Relaxed structures: Ga5N3As2

In Ga5N3As2, a fraction x of the Ga atoms was replaced by Al. Every composition used one cell of 10 atoms with 5 of these sites, and the atoms and the lattice relaxed.

Ga5N3As2 (C2), relaxed in MS-PBEl (VASP):
{"group": "C2", "cell": {"a": 10.983, "b": 4.992, "c": 7.814, "beta": 134.22}, "sites": [["As", "4c", 0.1974, 0.9509, 0.1051], ["Ga", "2a", 0, 0.2929, 0], ["Ga", "4c", 0.0589, 0.6941, 0.7472], ["Ga", "4c", 0.1852, 0.1632, 0.5621], ["N", "2b", 0, 0.9436, 0.5], ["N", "4c", 0.1143, 0.4486, 0.3213]]}

Al2Ga3N3As2 (C2), relaxed in HSE06 (VASP):
{"group": "C2", "cell": {"a": 10.874, "b": 4.92, "c": 7.729, "beta": 134.05}, "sites": [["Al", "4c", 0.0524, 0.6933, 0.7386], ["As", "4c", 0.1987, 0.9511, 0.1005], ["Ga", "2a", 0, 0.2919, 0], ["Ga", "4c", 0.1867, 0.1649, 0.5667], ["N", "2b", 0, 0.9319, 0.5], ["N", "4c", 0.1121, 0.4538, 0.3225]]}

Al2Ga3N3As2 (C2), relaxed in PBEsol (Quantum ESPRESSO):
{"group": "C2", "cell": {"a": 10.863, "b": 4.922, "c": 7.724, "beta": 133.97}, "sites": [["Al", "4c", 0.0517, 0.6934, 0.7379], ["As", "4c", 0.1983, 0.951, 0.1004], ["Ga", "2a", 0, 0.294, 0], ["Ga", "4c", 0.1862, 0.1642, 0.5661], ["N", "2b", 0, 0.9335, 0.5], ["N", "4c", 0.1129, 0.4527, 0.3234]]}

Al2Ga3N3As2 (C2), relaxed in r2SCAN (VASP):
{"group": "C2", "cell": {"a": 10.908, "b": 4.918, "c": 7.75, "beta": 134.14}, "sites": [["Al", "4c", 0.0526, 0.694, 0.7389], ["As", "4c", 0.1993, 0.9511, 0.1007], ["Ga", "2a", 0, 0.289, 0], ["Ga", "4c", 0.1872, 0.1655, 0.5678], ["N", "2b", 0, 0.9311, 0.5], ["N", "4c", 0.1115, 0.4543, 0.3222]]}

Al2Ga3N3As2 (C2), relaxed in MS-PBEl (VASP):
{"group": "C2", "cell": {"a": 10.933, "b": 4.943, "c": 7.766, "beta": 133.88}, "sites": [["Al", "4c", 0.0523, 0.6937, 0.739], ["As", "4c", 0.1985, 0.9519, 0.1007], ["Ga", "2a", 0, 0.293, 0], ["Ga", "4c", 0.1868, 0.1637, 0.5674], ["N", "2b", 0, 0.9305, 0.5], ["N", "4c", 0.1122, 0.454, 0.3233]]}

Al3Ga2N3As2 (C2), relaxed in MS-PBEl (VASP):
{"group": "C2", "cell": {"a": 10.939, "b": 4.949, "c": 7.729, "beta": 134.25}, "sites": [["Al", "2a", 0, 0.3014, 0], ["Al", "4c", 0.0531, 0.6914, 0.7404], ["As", "4c", 0.1973, 0.9533, 0.1022], ["Ga", "4c", 0.1851, 0.1641, 0.564], ["N", "2b", 0, 0.9291, 0.5], ["N", "4c", 0.1091, 0.451, 0.3142]]}

Al4GaN3As2 (P1), relaxed in MS-PBEl (VASP):
10
Lattice="2.4461 -3.8023 3.8593 -2.4753 -3.8265 3.8539 -0.009 -0.0781 -7.7868" pbc="T T T"
As -0.234 -0.793 -6.274
N -0.302 -2.269 -3.052
Ga 0.798 -2.927 -1.464
Al -1.554 -5.299 -0.454
N -0.337 -3.882 0.02
Al -1.526 -2.42 0.394
Al 0.768 -4.801 1.385
N -0.23 -5.392 2.948
Al -0.973 -3.802 3.834
As -0.287 -6.927 6.184

Al5N3As2 (C2), relaxed in MS-PBEl (VASP):
{"group": "C2", "cell": {"a": 10.748, "b": 4.89, "c": 7.679, "beta": 134.04}, "sites": [["Al", "2a", 0, 0.3106, 0], ["Al", "4c", 0.0525, 0.6905, 0.7376], ["Al", "4c", 0.1825, 0.1605, 0.5557], ["As", "4c", 0.1948, 0.9482, 0.103], ["N", "2b", 0, 0.9431, 0.5], ["N", "4c", 0.1171, 0.4488, 0.3255]]}
